Relaxed structures: AgAlSeTe

Biaxial strain was applied to AgAlSeTe in the (001) plane. Positive strain is tensile. Indices refer to the conventional cell of the ordered crystal (Cc). The atoms and the rest of the lattice relaxed, so that the only stress is the imposed one.

AgAlSeTe (Cc), -1.2% biaxial strain in the (001) plane, relaxed in PBE (VASP):
{"group": "Cc", "cell": {"a": 8.689, "b": 8.694, "c": 7.253, "beta": 125.13}, "sites": [["Ag", "4a", 0.3632, 0.1343, 0.5007], ["Al", "4a", 0.3853, 0.3865, 0.9996], ["Se", "4a", 0.4874, 0.3913, 0.7495], ["Te", "4a", 0.0141, 0.364, 0.7503]]}

AgAlSeTe (Cc), -2.4% biaxial strain in the (001) plane, relaxed in PBE (VASP):
{"group": "Cc", "cell": {"a": 8.583, "b": 8.589, "c": 7.299, "beta": 124.36}, "sites": [["Ag", "4a", 0.363, 0.1349, 0.5008], ["Al", "4a", 0.3854, 0.3864, 0.9995], ["Se", "4a", 0.4879, 0.3911, 0.7495], ["Te", "4a", 0.0137, 0.3647, 0.7502]]}

AgAlSeTe (Cc), -3.6% biaxial strain in the (001) plane, relaxed in PBE (VASP):
{"group": "Cc", "cell": {"a": 8.478, "b": 8.483, "c": 7.344, "beta": 123.6}, "sites": [["Ag", "4a", 0.1373, 0.1355, 0.4991], ["Al", "4a", 0.1144, 0.3864, 0.0006], ["Se", "4a", 0.0115, 0.391, 0.2504], ["Te", "4a", 0.4867, 0.3653, 0.2499]]}

AgAlSeTe (Cc), -3.6% biaxial strain in the (001) plane, other dimensions held, relaxed in PBE (VASP):
{"group": "Cc", "cell": {"a": 8.478, "b": 8.483, "c": 7.119, "beta": 124.91}, "sites": [["Ag", "4a", 0.1379, 0.1358, 0.4988], ["Al", "4a", 0.1144, 0.386, 0.0009], ["Se", "4a", 0.011, 0.3906, 0.2508], ["Te", "4a", 0.4867, 0.3655, 0.2495]]}
